Relaxed structures: Ir2RhGa6

In Ir2RhGa6, one Ga atom in 24 (next to 4 Ir) was replaced by Si or Cd. All runs used one cell of 36 atoms, in which the atoms and the lattice relaxed.

Ir2RhGa6 (P-3m1), relaxed in HSE06:
{"group": "P-3m1", "cell": {"a": 4.157, "c": 10.153}, "sites": [["Ga", "2c", 0, 0, 0.2497], ["Ga", "2d", "1/3", "2/3", 0.082], ["Ga", "2d", "1/3", "2/3", 0.5828], ["Ir", "2d", "1/3", "2/3", 0.3317], ["Rh", "1a", 0, 0, 0]]}

Si substituting for Ga (next to 4 Ir) in Ir2RhGa6 (P-3m1), 1 in 24, relaxed in r2SCAN:
{"group": "P3m1", "cell": {"a": 8.3, "c": 10.109}, "sites": [["Ga", "1a", 0, 0, 0.0896], ["Ga", "1b", "1/3", "2/3", 0.416], ["Ga", "1b", "1/3", "2/3", 0.9202], ["Ga", "1c", "2/3", "1/3", 0.2445], ["Ga", "1c", "2/3", "1/3", 0.7428], ["Ga", "3d", 0.164, 0.328, 0.252], ["Ga", "3d", 0.1687, 0.3375, 0.7529], ["Ga", "3d", 0.3322, 0.1661, 0.9163], ["Ga", "3d", 0.3407, 0.1704, 0.4152], ["Ga", "3d", 0.5007, 0.0014, 0.0792], ["Ga", "3d", 0.5011, 0.0022, 0.5835], ["Ir", "1a", 0, 0, 0.351], ["Ir", "1b", "1/3", "2/3", 0.6669], ["Ir", "3d", 0.001, 0.5005, 0.3297], ["Ir", "3d", 0.3195, 0.1598, 0.6644], ["Rh", "1c", "2/3", "1/3", 0.9928], ["Rh", "3d", 0.1654, 0.3307, 0.0025], ["Si", "1a", 0, 0, 0.5894]]}

Si substituting for Ga (next to 4 Ir) in Ir2RhGa6 (P-3m1), 1 in 24, relaxed in PBEsol:
{"group": "P3m1", "cell": {"a": 8.282, "c": 10.077}, "sites": [["Ga", "1a", 0, 0, 0.0893], ["Ga", "1b", "1/3", "2/3", 0.4156], ["Ga", "1b", "1/3", "2/3", 0.9205], ["Ga", "1c", "2/3", "1/3", 0.2437], ["Ga", "1c", "2/3", "1/3", 0.7427], ["Ga", "3d", 0.1639, 0.3278, 0.252], ["Ga", "3d", 0.1688, 0.3375, 0.7533], ["Ga", "3d", 0.3316, 0.1658, 0.9167], ["Ga", "3d", 0.3408, 0.1704, 0.4151], ["Ga", "3d", 0.5009, 0.0018, 0.0787], ["Ga", "3d", 0.501, 0.0019, 0.5835], ["Ir", "1a", 0, 0, 0.3514], ["Ir", "1b", "1/3", "2/3", 0.6666], ["Ir", "3d", 0.001, 0.5005, 0.3296], ["Ir", "3d", 0.3196, 0.1598, 0.6644], ["Rh", "1c", "2/3", "1/3", 0.9922], ["Rh", "3d", 0.1655, 0.3311, 0.0028], ["Si", "1a", 0, 0, 0.5899]]}

Si substituting for Ga (next to 4 Ir) in Ir2RhGa6 (P-3m1), 1 in 24, relaxed in r2SCAN+SOC:
{"group": "P3m1", "cell": {"a": 8.299, "c": 10.106}, "sites": [["Ga", "1a", 0, 0, 0.0896], ["Ga", "1b", "1/3", "2/3", 0.4164], ["Ga", "1b", "1/3", "2/3", 0.9202], ["Ga", "1c", "2/3", "1/3", 0.2455], ["Ga", "1c", "2/3", "1/3", 0.7426], ["Ga", "3d", 0.1642, 0.3283, 0.2523], ["Ga", "3d", 0.1686, 0.3372, 0.7523], ["Ga", "3d", 0.3324, 0.1662, 0.9162], ["Ga", "3d", 0.3404, 0.1702, 0.4155], ["Ga", "3d", 0.5006, 0.0012, 0.0794], ["Ga", "3d", 0.5011, 0.0023, 0.5833], ["Ir", "1a", 0, 0, 0.3497], ["Ir", "1b", "1/3", "2/3", 0.6674], ["Ir", "3d", 0.0011, 0.5005, 0.3296], ["Ir", "3d", 0.3199, 0.16, 0.6648], ["Rh", "1c", "2/3", "1/3", 0.9934], ["Rh", "3d", 0.1653, 0.3307, 0.0022], ["Si", "1a", 0, 0, 0.5886]]}

Si substituting for Ga (next to 4 Ir) in Ir2RhGa6 (P-3m1), 1 in 24, relaxed in HSE06:
{"group": "P3m1", "cell": {"a": 8.307, "c": 10.122}, "sites": [["Ga", "1a", 0, 0, 0.0908], ["Ga", "1b", "1/3", "2/3", 0.4161], ["Ga", "1b", "1/3", "2/3", 0.92], ["Ga", "1c", "2/3", "1/3", 0.2442], ["Ga", "1c", "2/3", "1/3", 0.7422], ["Ga", "3d", 0.1639, 0.3278, 0.2525], ["Ga", "3d", 0.1689, 0.3378, 0.7528], ["Ga", "3d", 0.3325, 0.1662, 0.9156], ["Ga", "3d", 0.3413, 0.1706, 0.4154], ["Ga", "3d", 0.5005, 0.001, 0.0792], ["Ga", "3d", 0.501, 0.002, 0.5832], ["Ir", "1a", 0, 0, 0.3527], ["Ir", "1b", "1/3", "2/3", 0.6671], ["Ir", "3d", 0.0009, 0.5004, 0.3292], ["Ir", "3d", 0.3186, 0.1593, 0.6643], ["Rh", "1c", "2/3", "1/3", 0.9921], ["Rh", "3d", 0.165, 0.33, 0.0027], ["Si", "1a", 0, 0, 0.5901]]}

Cd substituting for Ga (next to 4 Ir) in Ir2RhGa6 (P-3m1), 1 in 24, relaxed in r2SCAN:
{"group": "P3m1", "cell": {"a": 8.327, "c": 10.183}, "sites": [["Cd", "1a", 0, 0, 0.5796], ["Ga", "1a", 0, 0, 0.0709], ["Ga", "1b", "1/3", "2/3", 0.4179], ["Ga", "1b", "1/3", "2/3", 0.9166], ["Ga", "1c", "2/3", "1/3", 0.2569], ["Ga", "1c", "2/3", "1/3", 0.7645], ["Ga", "3d", 0.0017, 0.5009, 0.0827], ["Ga", "3d", 0.003, 0.5015, 0.5815], ["Ga", "3d", 0.1649, 0.3297, 0.7486], ["Ga", "3d", 0.1679, 0.3359, 0.2477], ["Ga", "3d", 0.3305, 0.1653, 0.4167], ["Ga", "3d", 0.3346, 0.1673, 0.9204], ["Ir", "1a", 0, 0, 0.3139], ["Ir", "1b", "1/3", "2/3", 0.6689], ["Ir", "3d", 0.001, 0.5005, 0.3323], ["Ir", "3d", 0.3507, 0.1754, 0.6722], ["Rh", "1c", "2/3", "1/3", 0.0103], ["Rh", "3d", 0.168, 0.336, 0.998]]}

Cd substituting for Ga (next to 4 Ir) in Ir2RhGa6 (P-3m1), 1 in 24, relaxed in PBEsol:
{"group": "P3m1", "cell": {"a": 8.306, "c": 10.152}, "sites": [["Cd", "1a", 0, 0, 0.5797], ["Ga", "1a", 0, 0, 0.0705], ["Ga", "1b", "1/3", "2/3", 0.4178], ["Ga", "1b", "1/3", "2/3", 0.9169], ["Ga", "1c", "2/3", "1/3", 0.2571], ["Ga", "1c", "2/3", "1/3", 0.7648], ["Ga", "3d", 0.002, 0.501, 0.0826], ["Ga", "3d", 0.0028, 0.5014, 0.5819], ["Ga", "3d", 0.1646, 0.3292, 0.7484], ["Ga", "3d", 0.168, 0.336, 0.2471], ["Ga", "3d", 0.3296, 0.1648, 0.4169], ["Ga", "3d", 0.3351, 0.1676, 0.9207], ["Ir", "1a", 0, 0, 0.3141], ["Ir", "1b", "1/3", "2/3", 0.6689], ["Ir", "3d", 0.0009, 0.5004, 0.3327], ["Ir", "3d", 0.3503, 0.1752, 0.672], ["Rh", "1c", "2/3", "1/3", 0.0107], ["Rh", "3d", 0.1679, 0.3358, 0.9976]]}

Cd substituting for Ga (next to 4 Ir) in Ir2RhGa6 (P-3m1), 1 in 24, relaxed in r2SCAN+SOC:
{"group": "P3m1", "cell": {"a": 8.322, "c": 10.192}, "sites": [["Cd", "1a", 0, 0, 0.5795], ["Ga", "1a", 0, 0, 0.0714], ["Ga", "1b", "1/3", "2/3", 0.4183], ["Ga", "1b", "1/3", "2/3", 0.9161], ["Ga", "1c", "2/3", "1/3", 0.2575], ["Ga", "1c", "2/3", "1/3", 0.765], ["Ga", "3d", 0.0021, 0.5011, 0.083], ["Ga", "3d", 0.0029, 0.5015, 0.5809], ["Ga", "3d", 0.1649, 0.3298, 0.7481], ["Ga", "3d", 0.1679, 0.3358, 0.2478], ["Ga", "3d", 0.3306, 0.1653, 0.4172], ["Ga", "3d", 0.3349, 0.1675, 0.9202], ["Ir", "1a", 0, 0, 0.314], ["Ir", "1b", "1/3", "2/3", 0.6689], ["Ir", "3d", 0.001, 0.5005, 0.3318], ["Ir", "3d", 0.3506, 0.1753, 0.6726], ["Rh", "1c", "2/3", "1/3", 0.0109], ["Rh", "3d", 0.168, 0.3359, 0.9978]]}

Cd substituting for Ga (next to 4 Ir) in Ir2RhGa6 (P-3m1), 1 in 24, relaxed in HSE06:
{"group": "P3m1", "cell": {"a": 8.337, "c": 10.195}, "sites": [["Cd", "1a", 0, 0, 0.5802], ["Ga", "1a", 0, 0, 0.0714], ["Ga", "1b", "1/3", "2/3", 0.4176], ["Ga", "1b", "1/3", "2/3", 0.9166], ["Ga", "1c", "2/3", "1/3", 0.2572], ["Ga", "1c", "2/3", "1/3", 0.7653], ["Ga", "3d", 0.0017, 0.5009, 0.0828], ["Ga", "3d", 0.0037, 0.5019, 0.5814], ["Ga", "3d", 0.1646, 0.3291, 0.7483], ["Ga", "3d", 0.1678, 0.3356, 0.248], ["Ga", "3d", 0.3303, 0.1651, 0.4166], ["Ga", "3d", 0.3342, 0.1671, 0.92], ["Ir", "1a", 0, 0, 0.314], ["Ir", "1b", "1/3", "2/3", 0.6691], ["Ir", "3d", 0.0009, 0.5005, 0.332], ["Ir", "3d", 0.3518, 0.1759, 0.6721], ["Rh", "1c", "2/3", "1/3", 0.0106], ["Rh", "3d", 0.168, 0.336, 0.998]]}
